Relaxed structures: Ga5P2As3

In Ga5P2As3, one As atom in 12 (site 2 of 3) was replaced by Si, Sb or Bi. All runs used one cell of 40 atoms, in which the atoms and the lattice relaxed.

Ga5P2As3 (R3m), relaxed in PBEsol:
{"group": "R3m", "cell": {"a": 3.94, "c": 48.208}, "sites": [["As", "3a", 0, 0, 0.15], ["As", "3a", 0, 0, 0.5515], ["As", "3a", 0, 0, 0.7486], ["Ga", "3a", 0, 0, 0], ["Ga", "3a", 0, 0, 0.2007], ["Ga", "3a", 0, 0, 0.3977], ["Ga", "3a", 0, 0, 0.6023], ["Ga", "3a", 0, 0, 0.7992], ["P", "3a", 0, 0, 0.3488], ["P", "3a", 0, 0, 0.9511]]}

Si substituting for As (site 2 of 3) in Ga5P2As3 (R3m), 1 in 12, spin-polarized, relaxed in PBEsol:
{"group": "R3m", "cell": {"a": 7.859, "c": 48.364}, "sites": [["As", "3a", 0, 0, 0.7511], ["As", "3a", 0, 0, 0.9485], ["As", "9b", 0.0015, 0.5008, 0.7513], ["As", "9b", 0.0016, 0.5008, 0.9482], ["As", "9b", 0.168, 0.3359, 0.6833], ["Ga", "3a", 0, 0, 0.103], ["Ga", "3a", 0, 0, 0.3005], ["Ga", "3a", 0, 0, 0.4998], ["Ga", "3a", 0, 0, 0.7004], ["Ga", "3a", 0, 0, 0.8979], ["Ga", "9b", 0.0001, 0.5, 0.1024], ["Ga", "9b", 0.0006, 0.5003, 0.5002], ["Ga", "9b", 0.0013, 0.5007, 0.2993], ["Ga", "9b", 0.1671, 0.3342, 0.231], ["Ga", "9b", 0.1709, 0.3419, 0.0342], ["P", "3a", 0, 0, 0.1515], ["P", "3a", 0, 0, 0.5486], ["P", "9b", 0.0003, 0.5001, 0.549], ["P", "9b", 0.1668, 0.3337, 0.4844], ["Si", "3a", 0, 0, 0.3494]]}

Sb substituting for As (site 2 of 3) in Ga5P2As3 (R3m), 1 in 12, relaxed in PBEsol:
{"group": "R3m", "cell": {"a": 7.914, "c": 48.409}, "sites": [["As", "3a", 0, 0, 0.0515], ["As", "3a", 0, 0, 0.2486], ["As", "9b", 0.0038, 0.5019, 0.0523], ["As", "9b", 0.1667, 0.3335, 0.9833], ["As", "9b", 0.1682, 0.3364, 0.5811], ["Ga", "3a", 0, 0, 0.1022], ["Ga", "3a", 0, 0, 0.2991], ["Ga", "3a", 0, 0, 0.5007], ["Ga", "3a", 0, 0, 0.7039], ["Ga", "3a", 0, 0, 0.8962], ["Ga", "9b", 0.0006, 0.5003, 0.8977], ["Ga", "9b", 0.0008, 0.5004, 0.7007], ["Ga", "9b", 0.0023, 0.5012, 0.1029], ["Ga", "9b", 0.1672, 0.3345, 0.8332], ["Ga", "9b", 0.1731, 0.3463, 0.6315], ["P", "3a", 0, 0, 0.452], ["P", "3a", 0, 0, 0.8478], ["P", "9b", 0.0007, 0.5004, 0.8489], ["P", "9b", 0.167, 0.334, 0.7843], ["Sb", "3a", 0, 0, 0.6505]]}

Bi substituting for As (site 2 of 3) in Ga5P2As3 (R3m), 1 in 12, relaxed in PBEsol:
{"group": "R3m", "cell": {"a": 7.927, "c": 48.495}, "sites": [["As", "3a", 0, 0, 0.0515], ["As", "3a", 0, 0, 0.2486], ["As", "9b", 0.0056, 0.5028, 0.0526], ["As", "9b", 0.1668, 0.3335, 0.9832], ["As", "9b", 0.1687, 0.3374, 0.5808], ["Bi", "3a", 0, 0, 0.6508], ["Ga", "3a", 0, 0, 0.1022], ["Ga", "3a", 0, 0, 0.2991], ["Ga", "3a", 0, 0, 0.5009], ["Ga", "3a", 0, 0, 0.7053], ["Ga", "3a", 0, 0, 0.8956], ["Ga", "9b", 0.001, 0.5005, 0.8977], ["Ga", "9b", 0.0012, 0.5006, 0.7007], ["Ga", "9b", 0.0033, 0.5017, 0.1031], ["Ga", "9b", 0.1674, 0.3349, 0.8331], ["Ga", "9b", 0.1755, 0.351, 0.631], ["P", "3a", 0, 0, 0.4524], ["P", "3a", 0, 0, 0.8474], ["P", "9b", 0.001, 0.5005, 0.849], ["P", "9b", 0.1671, 0.3342, 0.7843]]}
